Relaxed structures: Sn2Ge4Se3Te3

Films of Sn2Ge4Se3Te3 with (010) faces were cut to different thicknesses. Each has the bulk's composition, and bare surfaces. Indices refer to the conventional cell of the ordered crystal (Cm). The in-plane lattice was held at the bulk's, and all atoms relaxed.

Sn2Ge4Se3Te3 (Cm), relaxed in PBEsol:
{"group": "Cm", "cell": {"a": 7.129, "b": 12.504, "c": 7.328, "beta": 108.89}, "sites": [["Ge", "2a", 0.3214, 0, 0.0107], ["Ge", "2a", 0.3517, 0.5, 0.5035], ["Ge", "4b", 0.331, 0.1767, 0.5061], ["Se", "2a", 0.0809, 0, 0.2249], ["Se", "4b", 0.0667, 0.1697, 0.7029], ["Sn", "4b", 0.3435, 0.3384, 0.9889], ["Te", "2a", 0.0585, 0.5, 0.7072], ["Te", "4b", 0.0711, 0.343, 0.2344]]}

The (010) surface of Sn2Ge4Se3Te3 (Cm), 6.3 Å film, relaxed in PBEsol:
12
Lattice="7.3252 0.0007 0 -2.3076 6.7476 0 0 0 17.4282" pbc="T T F"
Sn -0.673 2.278 6.646
Te 1.459 0.516 6.677
Se 3.804 3.967 6.892
Ge 1.882 5.311 6.881
Te 5.132 0.609 8.714
Ge 2.679 2.271 8.714
Se 0.364 4.002 8.714
Ge 5.238 5.663 8.714
Se 3.804 3.967 10.536
Ge 1.882 5.311 10.547
Te 1.459 0.516 10.751
Sn -0.673 2.278 10.782

The (010) surface of Sn2Ge4Se3Te3 (Cm), 12.5 Å film, relaxed in PBEsol:
24
Lattice="7.3252 0.0007 0 -2.3076 6.7476 0 0 0 23.6848" pbc="T T F"
Te 1.555 0.504 6.557
Sn -0.774 2.319 6.738
Se 3.926 3.972 6.788
Ge 1.746 5.314 6.915
Ge 2.799 2.25 8.411
Ge 5.395 5.54 8.394
Te 5.098 0.49 8.62
Se 0.352 3.971 8.664
Te 1.57 0.566 10.667
Se 3.858 3.933 10.846
Sn 6.401 2.23 10.963
Ge 1.757 5.602 11.132
Ge 2.911 2.228 12.553
Sn 5.247 5.604 12.721
Se 5.012 0.559 12.838
Te 0.416 3.94 13.018
Se 1.506 0.597 15.021
Te 3.944 3.864 15.065
Ge 6.548 2.166 15.29
Ge 1.645 5.624 15.273
Ge 2.9 1.94 16.769
Se 5.08 0.599 16.897
Sn -1.927 5.693 16.947
Te 0.402 3.878 17.128

The (010) surface of Sn2Ge4Se3Te3 (Cm), 18.8 Å film, relaxed in PBEsol:
36
Lattice="7.3252 0.0007 0 -2.3076 6.7476 0 0 0 29.9413" pbc="T T F"
Te 1.522 0.497 6.611
Sn -0.768 2.303 6.721
Se 3.877 3.947 6.851
Ge 1.757 5.279 6.892
Ge 2.763 2.252 8.514
Ge 5.377 5.557 8.476
Te 5.071 0.482 8.612
Se 0.325 3.96 8.665
Te 1.527 0.533 10.692
Sn 6.468 2.23 10.858
Se 3.818 3.907 10.88
Ge 1.879 5.583 11.027
Ge 2.885 2.224 12.689
Se 5.051 0.544 12.834
Sn 5.265 5.665 12.899
Te 0.433 3.942 12.994
Se 1.435 0.628 14.971
Ge -0.572 2.137 14.971
Te 3.871 3.82 14.971
Ge 1.813 5.673 14.971
Te 0.433 3.942 16.948
Sn 5.265 5.665 17.042
Se 5.051 0.544 17.107
Ge 2.885 2.224 17.252
Ge 1.879 5.583 18.914
Sn 6.468 2.23 19.083
Se 3.818 3.907 19.062
Te 1.527 0.533 19.25
Te 5.071 0.482 21.329
Se 0.325 3.96 21.276
Ge 2.763 2.252 21.427
Ge 5.377 5.557 21.466
Ge 1.757 5.279 23.05
Se 3.877 3.947 23.09
Sn -0.768 2.303 23.221
Te 1.522 0.497 23.33
